Triclinic BeAg2SiS4 from first principles

This crystal was modelled from BeAg2SiS4 (I-4) by rearranging the Be and Si atoms into a pattern of space group P1.

Method
We optimised the atoms and lattice with plane-wave HSE06 in VASP. For comparison we relaxed it with r2SCAN (VASP).

Computing times, on virtual CPUs of a shared Intel Xeon server
Method | k-points | One run
HSE06 (VASP) | 2×2×2 | 8.4 min on 16 CPUs
r2SCAN (VASP) | 4×4×4 | 4.4 min on 12 CPUs
MS1 (VASP) | 4×4×4 | 5.9 min on 8 CPUs
ωB97X (VASP) | 2×2×2 | 5.2 min on 16 CPUs
One run is the wall time to compute the 24-atom cell from scratch, at fixed geometry with those k-points, plus any analysis of its bands, orbitals and charges, which differs between methods. Semilocal runs correct the energies, forces and stresses of HSE06 (VASP) for a coarse k-mesh, and a single run's time leaves them out.

The formation energy's elemental references include the S8 molecule. The HSE06 k-mesh is coarse, which can put its gap about 0.1 eV off.

Structure
The crystal is triclinic (P1). Its primitive cell in POSCAR format:
BeAg2SiS4
1.0
-2.8277 2.8248 4.821
2.8229 -2.8239 4.8172
11.3342 5.6816 -0.0056
Be Si S Ag
3 3 12 6
Direct
0.4945 0.5045 0.0041
0.8332 0.1625 0.6693
0.5658 0.929 0.1605
0.1723 0.8247 0.3309
0.9191 0.5798 0.8338
0.2581 0.2365 0.5035
0.4283 0.822 0.027
0.7503 0.4916 0.6887
0.0774 0.1643 0.3552
0.9339 0.8105 0.1927
0.2706 0.4783 0.8544
0.6075 0.1558 0.5194
0.5034 0.755 0.3158
0.8255 0.4118 0.9739
0.167 0.0865 0.6465
0.4869 0.2668 0.1411
0.814 0.935 0.8099
0.1414 0.5997 0.4817
0.0233 0.0007 0.0001
0.3418 0.6717 0.6753
0.6302 0.3356 0.3221
0.1023 0.4593 0.1414
0.4237 0.0698 0.8466
0.7294 0.7487 0.506

Stability
At 0 K, the machine-learned potential PET-OMAD-S finds no imaginary vibration at the zone centre. In HSE06 another ordering, of space group C2, lies 39 meV/atom lower.

Properties
Method | Band gap (eV) | Formation energy (eV/atom) | Volume per atom (Å³)
HSE06 | 2.89 | −0.611 | 19.30
r2SCAN | 2.16 | −0.632 | 19.21

In HSE06 the gap is indirect. ωB97X typically makes a semiconductor's gap 4.2 eV too wide. The hybrid ωB97X in the program VASP disagrees on the band gap, giving 7.98 eV.